Orthorhombic K7CrSb4 from first principles

The starting structure is that of K7NbAs4 (Pmn21), with Nb replaced by Cr, and As replaced by Sb.

VASP relaxed the atoms and the lattice in PBE, with PBE PAW potentials (K_sv, Cr_pv, Sb), a 520 eV cutoff, Gaussian smearing of 0.1 eV and 3×3×3 k-points along the computed cell's own vectors. The spins are collinear and spin–orbit coupling is left out, so no moment has an orbital part. An atom's moment is the part within a sphere round it, so the atoms' moments needn't add up to the cell's. In a test, such moments on V to Ni lay typically 0.2 to 0.4 μB from measured ordered moments. In a test, a search of spin orders like the one below ended with antiparallel spins for three in four known antiferromagnets, and with parallel ones for seven in eight ferromagnets.

Computing times, on virtual CPUs of a shared Intel Xeon server
Method | k-points | Work | Runs | Total CPU time
PBE (VASP) | 3×3×3 | 1 cell of 24 atoms, relaxed | 5 | 3.6 h
A total includes any relaxation, mostly from another method's geometry, and further runs for band edges, spin states, other properties or references, whose cells and meshes can differ.

The PBE formation energy is against the pure elements, each relaxed by the same method, and has no fitted corrections. In a test on known compounds, such values lay typically 0.05 eV per atom from measured enthalpies, and over 0.18 in one case of ten. It doesn't show whether the crystal is stable against other compounds.

The crystal is orthorhombic (Pmn21). Its 24-atom cell in extended XYZ format, in Å:
24
Lattice="10.9437 0 0 0 9.7412 0 0 0 8.8136" pbc="T T T"
K 3.1 8.145 6.209
K 2.372 1.596 1.803
K 8.572 1.596 1.803
K 7.843 8.145 6.209
K 3.108 4.593 7.703
K 2.364 5.148 3.296
K 8.58 5.148 3.296
K 7.835 4.593 7.703
K 5.472 6.519 1.378
K 0 3.222 5.785
K 0 0.234 7.74
K 5.472 9.508 3.333
K 0 8.651 3.431
K 5.472 1.09 7.838
Cr 0 6.553 0.017
Cr 5.472 3.188 4.424
Sb 0 6.602 6.211
Sb 5.472 3.139 1.804
Sb 2.216 7.834 0.823
Sb 3.255 1.907 5.23
Sb 7.688 1.907 5.23
Sb 8.727 7.834 0.823
Sb 5.472 5.724 5.096
Sb 0 4.018 0.69

Spin moments in μB, in the same order of atoms:
PBE: −0.01 −0.01 −0.01 −0.01 0.00 0.00 0.00 0.00 0.00 0.00 0.00 0.00 0.00 0.00 2.42 2.42 −0.15 −0.15 −0.14 −0.14 −0.14 −0.14 −0.17 −0.17

Property | Method and value
Net spin moment of the 24-atom cell | PBE gives 2.00 μB
Formation energy | PBE gives −0.274 eV/atom
Volume | PBE gives 39.15 Å³ per atom

In PBE the state given has parallel spins, and no gap or one of under 0.1 eV. Its spins started with sizes of 3 μB on Cr. The crystal was first relaxed from a start with parallel spins, and one other pattern of signs was then tried at that geometry. The first state is the one given. The other had antiparallel spins that cancel, and lay 52 meV per atom of Cr above it. An order that wasn't tried may lie lower. The relaxation kept the symmetry of the atoms and their starting spins. Any distortions of under 0.02 Å were then averaged out.